Relaxed structures: CaAlAs

Films of CaAlAs with (11-20) faces were cut to different thicknesses. Each has the bulk's composition, and bare surfaces. Indices refer to the conventional cell of the ordered crystal (P3m1). The in-plane lattice was held at the bulk's, and all atoms relaxed.

The (11-20) surface of CaAlAs (P3m1), 4.0 Å film, relaxed in PBEsol (Quantum ESPRESSO):
6
Lattice="5.2826 0 0 0 6.8611 0 0 0 14.9812" pbc="T T F"
As 2.021 3.411 6.49
Al 3.083 5.68 6.595
Ca 0.179 1.201 6.661
Ca 0.179 4.631 8.321
Al 3.083 2.25 8.387
As 2.021 6.841 8.491

The (11-20) surface of CaAlAs (P3m1), 5.9 Å film, relaxed in PBEsol (Quantum ESPRESSO):
9
Lattice="5.2826 0 0 0 6.8611 0 0 0 16.9624" pbc="T T F"
As 2.348 3.351 6.359
Ca 5.221 1.339 6.491
Al 3.11 5.717 6.619
As 1.714 0.005 8.481
Al 2.942 2.246 8.481
Ca 0.399 4.379 8.481
Al 3.11 5.717 10.343
Ca 5.221 1.339 10.472
As 2.348 3.351 10.604

The (11-20) surface of CaAlAs (P3m1), 7.9 Å film, relaxed in PBEsol (Quantum ESPRESSO):
12
Lattice="5.2826 0 0 0 6.8611 0 0 0 18.9437" pbc="T T F"
Ca 4.852 1.363 6.721
As 2.449 3.233 6.695
Al 3.294 5.556 6.878
As 1.771 0.199 8.208
Ca 0.406 4.467 8.366
Al 3.075 2.334 9.012
Al 3.075 5.765 9.931
Ca 0.406 1.037 10.577
As 1.771 3.629 10.735
Al 3.294 2.126 12.066
Ca 4.852 4.793 12.222
As 2.449 6.664 12.248

The (11-20) surface of CaAlAs (P3m1), 9.9 Å film, relaxed in PBEsol (Quantum ESPRESSO):
15
Lattice="5.2826 0 0 0 6.8611 0 0 0 20.9249" pbc="T T F"
As 2.294 3.354 6.385
Ca 5.267 1.367 6.542
Al 3.14 5.694 6.461
Ca 0.269 4.491 8.354
As 1.926 6.858 8.412
Al 3.043 2.289 8.513
Ca 0.088 1.092 10.462
As 1.952 3.423 10.462
Al 3.059 5.699 10.462
Al 3.043 2.289 12.412
As 1.926 6.858 12.513
Ca 0.269 4.491 12.571
Ca 5.267 1.367 14.383
As 2.294 3.354 14.54
Al 3.14 5.694 14.463
